Relaxed structures: Hf2ZrS4Se2

In Hf2ZrS4Se2, every Zr atom was replaced by Ti, Ge or Sn. Each began in the structure of Hf2ZrS4Se2, and the atoms and the lattice relaxed within its symmetry.

Hf2ZrS4Se2 (Cm), relaxed in r2SCAN+D3(BJ) (our DFT code):
{"group": "Cm", "cell": {"a": 6.379, "b": 11.044, "c": 6.001, "beta": 90.05}, "sites": [["Hf", "4b", 0.3352, 0.335, 0.0075], ["S", "2a", 0.1682, 0.5, 0.2425], ["S", "2a", 0.4976, 0.5, 0.7693], ["S", "4b", 0.166, 0.1696, 0.2419], ["Se", "4b", 0.0005, 0.3325, 0.7398], ["Zr", "2a", 0.3308, 0, 0.0098]]}

Hf2ZrS4Se2 (Cm), relaxed in r2SCAN+rVV10 (our DFT code):
{"group": "Cm", "cell": {"a": 6.381, "b": 11.05, "c": 6.008, "beta": 90.05}, "sites": [["Hf", "4b", 0.335, 0.335, 0.0075], ["S", "2a", 0.1683, 0.5, 0.2425], ["S", "2a", 0.4976, 0.5, 0.7692], ["S", "4b", 0.166, 0.1696, 0.242], ["Se", "4b", 0.0006, 0.3325, 0.7398], ["Zr", "2a", 0.3306, 0, 0.0099]]}

Hf2ZrS4Se2 (Cm), relaxed in HSE06+D3(BJ) (our DFT code):
{"group": "Cm", "cell": {"a": 6.305, "b": 10.918, "c": 5.79, "beta": 90.03}, "sites": [["Hf", "4b", 0.165, 0.1651, 0.9924], ["S", "2a", 0.0013, 0, 0.2413], ["S", "2a", 0.3324, 0, 0.7473], ["S", "4b", 0.3337, 0.331, 0.7477], ["Se", "4b", 0.4998, 0.167, 0.2705], ["Zr", "2a", 0.1693, 0.5, 0.9901]]}

Hf2TiS4Se2 (Cm), relaxed in rVV10 (our DFT code):
{"group": "Cm", "cell": {"a": 6.299, "b": 10.934, "c": 5.953, "beta": 90.4}, "sites": [["Hf", "4b", 0.3363, 0.3351, 0.9877], ["S", "2a", 0.0095, 0, 0.2332], ["S", "2a", 0.1506, 0.5, 0.756], ["S", "4b", 0.1721, 0.1623, 0.7547], ["Se", "4b", 0.496, 0.1621, 0.2648], ["Ti", "2a", 0.3311, 0, 0.9962]]}

Hf2TiS4Se2 (Cm), relaxed in LDA (VASP):
{"group": "Cm", "cell": {"a": 6.097, "b": 10.583, "c": 5.742, "beta": 90.34}, "sites": [["Hf", "4b", 0.336, 0.3351, 0.9889], ["S", "2a", 0.0097, 0, 0.2413], ["S", "2a", 0.1505, 0.5, 0.7485], ["S", "4b", 0.1726, 0.162, 0.7474], ["Se", "4b", 0.4957, 0.162, 0.2715], ["Ti", "2a", 0.331, 0, 0.9946]]}

Hf2TiS4Se2 (Cm), relaxed in r2SCAN+rVV10 (our DFT code):
{"group": "Cm", "cell": {"a": 6.235, "b": 10.821, "c": 5.97, "beta": 90.37}, "sites": [["Hf", "4b", 0.1644, 0.165, 0.011], ["S", "2a", 0.3487, 0, 0.2404], ["S", "2a", 0.4901, 0.5, 0.7699], ["S", "4b", 0.3278, 0.3378, 0.2414], ["Se", "4b", 0.0037, 0.3379, 0.7406], ["Ti", "2a", 0.1695, 0.5, 0.0037]]}

Hf2TiS4Se2 (Cm), relaxed in HSE06+D3(BJ) (our DFT code):
{"group": "Cm", "cell": {"a": 6.158, "b": 10.687, "c": 5.75, "beta": 90.44}, "sites": [["Hf", "4b", 0.3355, 0.3349, 0.9889], ["S", "2a", 0.0116, 0, 0.2404], ["S", "2a", 0.1496, 0.5, 0.7499], ["S", "4b", 0.1727, 0.1611, 0.7483], ["Se", "4b", 0.496, 0.1615, 0.2694], ["Ti", "2a", 0.3303, 0, 0.9965]]}

Hf2GeS4Se2 (Cm), relaxed in rVV10 (our DFT code):
{"group": "Cm", "cell": {"a": 6.486, "b": 10.98, "c": 6.033, "beta": 90.88}, "sites": [["Ge", "2a", 0.2016, 0.5, 0.932], ["Hf", "4b", 0.1684, 0.1621, 0.041], ["S", "2a", 0.0148, 0, 0.7567], ["S", "2a", 0.3175, 0, 0.2667], ["S", "4b", 0.3192, 0.346, 0.2332], ["Se", "4b", 0.4955, 0.1671, 0.7481]]}

Hf2GeS4Se2 (Cm), relaxed in LDA (VASP):
{"group": "Cm", "cell": {"a": 6.267, "b": 10.666, "c": 5.879, "beta": 90.67}, "sites": [["Ge", "2a", 0.1991, 0.5, 0.945], ["Hf", "4b", 0.1693, 0.1621, 0.0362], ["S", "2a", 0.0131, 0, 0.7547], ["S", "2a", 0.3237, 0, 0.2661], ["S", "4b", 0.3164, 0.3477, 0.2356], ["Se", "4b", 0.4964, 0.1665, 0.7453]]}

Hf2GeS4Se2 (Cm), relaxed in r2SCAN+rVV10 (our DFT code):
{"group": "Cm", "cell": {"a": 6.393, "b": 10.825, "c": 6.071, "beta": 90.79}, "sites": [["Ge", "2a", 0.2971, 0, 0.0525], ["Hf", "4b", 0.3306, 0.3382, 0.9665], ["S", "2a", 0.1828, 0.5, 0.7397], ["S", "2a", 0.491, 0.5, 0.2391], ["S", "4b", 0.1831, 0.1524, 0.7732], ["Se", "4b", 0.0009, 0.3363, 0.2445]]}

Hf2GeS4Se2 (Cm), relaxed in HSE06+D3(BJ) (our DFT code):
{"group": "Cm", "cell": {"a": 6.308, "b": 10.727, "c": 5.863, "beta": 90.69}, "sites": [["Ge", "2a", 0.199, 0.5, 0.9494], ["Hf", "4b", 0.1692, 0.1619, 0.0336], ["S", "2a", 0.008, 0, 0.7541], ["S", "2a", 0.3245, 0, 0.2657], ["S", "4b", 0.3151, 0.349, 0.2356], ["Se", "4b", 0.4999, 0.1641, 0.7461]]}

Hf2SnS4Se2 (Cm), relaxed in r2SCAN+D3(BJ) (our DFT code):
{"group": "Cm", "cell": {"a": 6.416, "b": 11.054, "c": 6.074, "beta": 90.32}, "sites": [["Hf", "4b", 0.3352, 0.3358, 0.981], ["S", "2a", 0.1614, 0.5, 0.7588], ["S", "2a", 0.4895, 0.5, 0.2296], ["S", "4b", 0.168, 0.1655, 0.7595], ["Se", "4b", 0.006, 0.3284, 0.2576], ["Sn", "2a", 0.3307, 0, 0.0154]]}

Hf2SnS4Se2 (Cm), relaxed in rVV10 (our DFT code):
{"group": "Cm", "cell": {"a": 6.521, "b": 11.212, "c": 6.032, "beta": 90.42}, "sites": [["Hf", "4b", 0.3351, 0.3365, 0.9729], ["S", "2a", 0.1629, 0.5, 0.7522], ["S", "2a", 0.4824, 0.5, 0.2348], ["S", "4b", 0.1677, 0.1658, 0.7541], ["Se", "4b", 0.0099, 0.3249, 0.2645], ["Sn", "2a", 0.3293, 0, 0.0301]]}

Hf2SnS4Se2 (Cm), relaxed in LDA (VASP):
{"group": "Cm", "cell": {"a": 6.318, "b": 10.872, "c": 5.877, "beta": 90.4}, "sites": [["Hf", "4b", 0.1652, 0.1642, 0.0226], ["S", "2a", 0.0156, 0, 0.7615], ["S", "2a", 0.3386, 0, 0.2506], ["S", "4b", 0.3329, 0.334, 0.2506], ["Se", "4b", 0.49, 0.1747, 0.7317], ["Sn", "2a", 0.1696, 0.5, 0.978]]}

Hf2SnS4Se2 (Cm), relaxed in r2SCAN+rVV10 (our DFT code):
{"group": "Cm", "cell": {"a": 6.418, "b": 11.057, "c": 6.078, "beta": 90.31}, "sites": [["Hf", "4b", 0.3351, 0.3358, 0.981], ["S", "2a", 0.1615, 0.5, 0.7586], ["S", "2a", 0.4893, 0.5, 0.2298], ["S", "4b", 0.1681, 0.1655, 0.7593], ["Se", "4b", 0.006, 0.3283, 0.2578], ["Sn", "2a", 0.3307, 0, 0.0155]]}

Hf2SnS4Se2 (Cm), relaxed in HSE06+D3(BJ) (our DFT code):
{"group": "Cm", "cell": {"a": 6.35, "b": 10.94, "c": 5.857, "beta": 90.36}, "sites": [["Hf", "4b", 0.335, 0.3357, 0.9803], ["S", "2a", 0.1599, 0.5, 0.7491], ["S", "2a", 0.4896, 0.5, 0.2396], ["S", "4b", 0.1688, 0.1644, 0.7495], ["Se", "4b", 0.0063, 0.3283, 0.2674], ["Sn", "2a", 0.3305, 0, 0.0168]]}

Hf2GeS4Se2 (Cm), held on the lattice of Hf2ZrS4Se2, relaxed in r2SCAN+D3(BJ) (our DFT code):
{"group": "Cm", "cell": {"a": 6.378, "b": 11.044, "c": 6.0, "beta": 90.03}, "sites": [["Ge", "2a", 0.2024, 0.5, 0.0517], ["Hf", "4b", 0.1693, 0.1612, 0.966], ["S", "2a", 0.0124, 0, 0.2388], ["S", "2a", 0.3132, 0, 0.7402], ["S", "4b", 0.3131, 0.347, 0.7738], ["Se", "4b", 0.0036, 0.3372, 0.2449]]}

Hf2GeS4Se2 (Cm), held on the lattice of Hf2ZrS4Se2, relaxed in rVV10 (our DFT code):
{"group": "Cm", "cell": {"a": 6.443, "b": 11.157, "c": 5.987, "beta": 90.04}, "sites": [["Ge", "2a", 0.3, 0, 0.9313], ["Hf", "4b", 0.3315, 0.3384, 0.042], ["S", "2a", 0.1853, 0.5, 0.2664], ["S", "2a", 0.4812, 0.5, 0.7573], ["S", "4b", 0.185, 0.1549, 0.2337], ["Se", "4b", 0.0002, 0.3332, 0.7469]]}

Hf2GeS4Se2 (Cm), held on the lattice of Hf2ZrS4Se2, relaxed in LDA (VASP):
{"group": "Cm", "cell": {"a": 6.247, "b": 10.817, "c": 5.805, "beta": 90.03}, "sites": [["Ge", "2a", 0.1976, 0.5, 0.0531], ["Hf", "4b", 0.1692, 0.1617, 0.9638], ["S", "2a", 0.0156, 0, 0.2458], ["S", "2a", 0.3217, 0, 0.7337], ["S", "4b", 0.3129, 0.347, 0.7633], ["Se", "4b", 0.0005, 0.3339, 0.2565]]}

Hf2GeS4Se2 (Cm), held on the lattice of Hf2ZrS4Se2, relaxed in r2SCAN+rVV10 (our DFT code):
{"group": "Cm", "cell": {"a": 6.381, "b": 11.049, "c": 6.008, "beta": 90.05}, "sites": [["Ge", "2a", 0.2022, 0.5, 0.0519], ["Hf", "4b", 0.1692, 0.1612, 0.966], ["S", "2a", 0.0124, 0, 0.2388], ["S", "2a", 0.3134, 0, 0.7405], ["S", "4b", 0.3131, 0.3469, 0.7736], ["Se", "4b", 0.0036, 0.3371, 0.2448]]}

Hf2GeS4Se2 (Cm), held on the lattice of Hf2ZrS4Se2, relaxed in HSE06+D3(BJ) (our DFT code):
{"group": "Cm", "cell": {"a": 6.305, "b": 10.918, "c": 5.791, "beta": 90.03}, "sites": [["Ge", "2a", 0.3018, 0, 0.9508], ["Hf", "4b", 0.3309, 0.3387, 0.0339], ["S", "2a", 0.1782, 0.5, 0.2653], ["S", "2a", 0.4893, 0.5, 0.754], ["S", "4b", 0.1882, 0.1515, 0.2355], ["Se", "4b", 0.4962, 0.1634, 0.7455]]}
